Trigonal VInNP from first principles

This crystal was modelled from GaAlNAs (R3m; itself made from GaAs by substitution) by replacing As by P, then replacing Al by In, then replacing Ga by V.

Method
We optimised the atoms and lattice with plane-wave PBE in VASP, keeping the symmetry. We then ran r2SCAN+rVV10 (VASP) on the result. For comparison we relaxed it with the machine-learned potential SevenNet-l3i5.

Computing times, on virtual CPUs of a shared server
Method | k-points | Work | Runs | Total CPU time
r2SCAN+rVV10 (VASP) | 12×12×12 | 2 cells of 4 atoms, fixed geometry | 2 | 55 min
SevenNet-l3i5 | n/a | 2 cells of 4 atoms, relaxed, some with phonons | 35 | under 20 s
This crystal was computed as one of a series. A total includes any relaxation, mostly from another method's geometry, and further runs for band edges, spin states, other properties or references, whose cells and meshes can differ.

The cell's proportions changed by 54% as it relaxed. A machine-learned potential finds that this structure, once disturbed, distorts and gains at least 206 meV per atom. The formation energy's elemental references include orthorhombic P. The Fermi velocity is from interpolated bands, which at times puts it 10 to 20% too low. The density of states is a broadened average over interpolated bands, and can be 20% or more from the value at the Fermi level itself. Bulk VInNP was computed with parallel spins. At its relaxed geometry under PBE, the lower of two antiparallel starts ends within 15 meV per magnetic atom, so the true order is left open.

Structure
Trigonal, R3m (No. 160, hexagonal axes), with a = 3.146 Å, c = 24.877 Å
N 3a (0, 0, 0.3570)
In 3a (0, 0, 0.4757)
V 3a (0, 0, 0.0047)
P 3a (0, 0, 0.9125)

Stability
At 0 K, SevenNet-l3i5 finds a vibration that is very soft or unstable.

Properties
Property | PBE | SevenNet-l3i5 | r2SCAN+rVV10
Formation energy (eV/atom) | −0.104 | −0.207 | n/a
Spin moment per atom (μB) | 0.26 | n/a | 0.29
Volume per atom (Å³) | 17.76 | 16.42 | n/a
Density of states at E_F (states/eV per atom) | 0.60 | n/a | 0.50
Mean Fermi velocity (10⁵ m/s) | 3.9 | n/a | 4.6

It has no band gap in PBE.